Relaxed structures: SrTeF6

Films of SrTeF6 were cut with (010) or (100) faces. Each has the bulk's composition, and bare surfaces. Indices refer to the conventional cell of the ordered crystal (C2/m). On the cubic axes of the simpler crystal in which F and Te aren't told apart, (010) is of the type {110} and (100) is of the type {100}. The in-plane lattice was held at the bulk's, and all atoms relaxed.

SrTeF6 (C2/m), relaxed in HSE06:
{"group": "C2/m", "cell": {"a": 11.006, "b": 6.361, "c": 6.353, "beta": 125.26}, "sites": [["F", "4i", 0.2303, 0.5, 0.742], ["F", "8j", 0.0059, 0.2697, 0.2756], ["Sr", "2a", 0, 0, 0], ["Te", "2d", 0, 0.5, 0.5]]}

SrTeF6 (C2/m), relaxed in r2SCAN+D3(BJ)+SOC:
{"group": "C2/m", "cell": {"a": 10.527, "b": 6.364, "c": 6.083, "beta": 124.85}, "sites": [["F", "4i", 0.2301, 0.5, 0.6275], ["F", "8j", 0.0504, 0.269, 0.7802], ["Sr", "2a", 0, 0, 0], ["Te", "2d", 0, 0.5, 0.5]]}

The (010) surface of SrTeF6 (C2/m), 9.5 Å film, relaxed in HSE06:
24
Lattice="8.9824 0.0005 0 0.0001 6.3525 0 0 0 22.2766" pbc="T T F"
F 0.09 1.879 6.552
F 8.892 4.474 6.552
F 6.836 2.999 7.731
F 2.146 3.354 7.731
Te 0 3.176 7.939
Sr 4.491 3.176 8.103
F 0.398 1.533 9.371
F 8.584 4.82 9.371
F 4.282 1.438 9.637
F 4.7 4.915 9.637
Sr 0 0 11.138
Te 4.491 0 11.138
F 6.482 0.393 11.138
F 2.5 5.96 11.138
F 4.282 1.438 12.64
F 4.7 4.915 12.64
F 0.398 1.533 12.906
F 8.584 4.82 12.906
Sr 4.491 3.176 14.173
Te 0 3.176 14.338
F 6.836 2.999 14.546
F 2.146 3.354 14.546
F 0.09 1.879 15.724
F 8.892 4.474 15.724

The (010) surface of SrTeF6 (C2/m), 9.5 Å film, relaxed in PBEsol:
24
Lattice="8.9464 0.0002 0 0 6.3266 0 0 0 22.2766" pbc="T T F"
F 0.093 1.831 6.515
F 8.854 4.496 6.515
F 6.778 3.003 7.74
F 2.169 3.324 7.74
Te 0 3.163 7.907
Sr 4.473 3.163 8.105
F 0.283 1.575 9.399
F 8.663 4.752 9.399
F 4.271 1.442 9.633
F 4.675 4.885 9.633
Sr 0 0 11.138
Te 4.473 0 11.138
F 6.481 0.348 11.138
F 2.465 5.979 11.138
F 4.271 1.442 12.644
F 4.675 4.885 12.644
F 0.283 1.575 12.878
F 8.663 4.752 12.878
Sr 4.473 3.163 14.172
Te 0 3.163 14.37
F 6.778 3.003 14.537
F 2.169 3.324 14.537
F 0.093 1.831 15.762
F 8.854 4.496 15.762

The (010) surface of SrTeF6 (C2/m), 9.5 Å film, relaxed in r2SCAN:
24
Lattice="8.971 0.0001 0 -0.0001 6.3432 0 0 0 22.2766" pbc="T T F"
F 0.111 1.881 6.618
F 8.86 4.463 6.618
F 6.834 2.942 7.776
F 2.137 3.401 7.776
Te 0 3.172 8.013
Sr 4.485 3.172 8.113
F 0.546 1.498 9.381
F 8.425 4.845 9.381
F 4.224 1.433 9.633
F 4.747 4.91 9.633
Sr 0 0 11.138
Te 4.486 0 11.138
F 6.472 0.483 11.138
F 2.499 5.86 11.138
F 4.224 1.433 12.643
F 4.747 4.91 12.643
F 0.546 1.498 12.896
F 8.425 4.845 12.896
Sr 4.485 3.172 14.164
Te 0 3.172 14.264
F 6.834 2.942 14.501
F 2.137 3.401 14.501
F 0.111 1.881 15.659
F 8.86 4.463 15.659

The (010) surface of SrTeF6 (C2/m), 9.5 Å film, relaxed in r2SCAN+D3(BJ)+SOC:
24
Lattice="8.9503 -0.0009 0 -0.0008 6.3278 0 0 0 22.2766" pbc="T T F"
F 0.125 1.879 6.653
F 8.824 4.448 6.653
F 6.822 2.905 7.803
F 2.127 3.422 7.803
Te 0 3.164 8.049
Sr 4.475 3.163 8.123
F 0.598 1.482 9.388
F 8.351 4.844 9.388
F 4.188 1.426 9.634
F 4.761 4.901 9.634
Sr 0 0 11.138
Te 4.475 0 11.138
F 6.453 0.525 11.138
F 2.496 5.802 11.138
F 4.188 1.426 12.642
F 4.761 4.901 12.642
F 0.598 1.482 12.888
F 8.351 4.844 12.888
Te 0 3.164 14.227
Sr 4.475 3.163 14.154
F 6.822 2.905 14.474
F 2.127 3.422 14.474
F 0.125 1.879 15.623
F 8.824 4.448 15.623

The (100) surface of SrTeF6 (C2/m), 8.9 Å film, relaxed in HSE06:
16
Lattice="6.3525 0 0 0 6.3583 0 0 0 21.6119" pbc="T T F"
F 5.61 0 6.739
F 0.718 1.401 8.282
F 0.718 4.957 8.282
F 4.237 1.517 8.367
F 4.237 4.841 8.367
Te 5.682 0 8.597
Sr 2.489 3.179 8.684
F 0.521 0 10.698
F 2.655 3.179 10.914
Sr 0.687 0 12.928
Te 3.847 3.179 13.015
F 5.291 1.662 13.245
F 5.291 4.696 13.245
F 2.457 1.778 13.329
F 2.457 4.581 13.329
F 3.918 3.179 14.873

The (100) surface of SrTeF6 (C2/m), 8.9 Å film, relaxed in r2SCAN+D3(BJ)+SOC:
16
Lattice="6.3278 0 0 0 6.3426 0 0 0 21.6119" pbc="T T F"
F 5.136 0 6.987
F 0.419 1.437 8.299
F 0.419 4.905 8.299
F 3.989 1.516 8.749
F 3.989 4.827 8.749
Te 5.458 0 8.822
Sr 2.191 3.171 8.872
F 0.883 0 10.499
F 2.281 3.171 11.113
Sr 0.972 0 12.74
Te 4.033 3.171 12.79
F 5.502 1.656 12.863
F 5.502 4.687 12.863
F 2.744 1.734 13.313
F 2.744 4.609 13.313
F 4.355 3.171 14.625
